Relaxed structures: ZnTaVO6

Biaxial strain was applied to ZnTaVO6 in the (001) plane. Positive strain is tensile. Indices refer to the conventional cell of the ordered crystal (P1). The atoms and the rest of the lattice relaxed, so that the only stress is the imposed one.

ZnTaVO6 (P1), +1% biaxial strain in the (001) plane, relaxed in PBEsol:
9
Lattice="-4.1721 -3.5805 -0.0499 -5.371 -0.0005 -0.0538 0.657 0.1248 -6.7703" pbc="T T T"
Zn -3.731 -2.67 -6.802
O -2.862 -1.151 -6.028
O -0.182 -0.16 -5.316
Ta -1.764 -0.74 -4.661
O -6.675 -2.575 -4.124
O -2.243 -0.897 -2.644
V -7.132 -2.751 -2.187
O -8.611 -3.185 -1.602
O -6.108 -2.406 -0.954

ZnTaVO6 (P1), +2% biaxial strain in the (001) plane, relaxed in PBEsol:
9
Lattice="-4.2133 -3.616 -0.0886 -5.424 -0.0005 -0.0961 0.6095 0.115 -6.7392" pbc="T T T"
Zn -3.841 -2.675 -6.809
O -2.957 -1.19 -6.001
O -0.262 -0.186 -5.334
Ta -1.835 -0.767 -4.658
O -6.781 -2.615 -4.177
O -2.272 -0.907 -2.643
V -7.195 -2.785 -2.239
O -8.671 -3.204 -1.639
O -6.153 -2.427 -1.025

ZnTaVO6 (P1), +3% biaxial strain in the (001) plane, relaxed in PBEsol:
9
Lattice="-4.2544 -3.6514 -0.1232 -5.477 -0.0005 -0.1341 0.5682 0.1067 -6.7025" pbc="T T T"
Zn -3.941 -2.682 -6.808
O -3.05 -1.225 -5.965
O -0.339 -0.208 -5.348
Ta -1.901 -0.79 -4.649
O -6.88 -2.65 -4.22
O -2.303 -0.913 -2.637
V -7.253 -2.833 -2.283
O -8.73 -3.222 -1.666
O -6.195 -2.444 -1.091

ZnTaVO6 (P1), +3% biaxial strain in the (001) plane, other dimensions held, relaxed in PBEsol:
9
Lattice="-4.255 -3.6514 -0.0005 -5.4777 -0.0005 -0.0005 0.7419 0.1435 -6.7931" pbc="T T T"
Zn -3.707 -2.76 -6.759
O -2.951 -1.192 -5.934
O -0.244 -0.16 -5.386
Ta -1.787 -0.742 -4.635
O -6.763 -2.602 -4.069
O -2.278 -0.901 -2.636
V -7.219 -2.799 -2.133
O -8.665 -3.192 -1.436
O -6.116 -2.433 -0.982
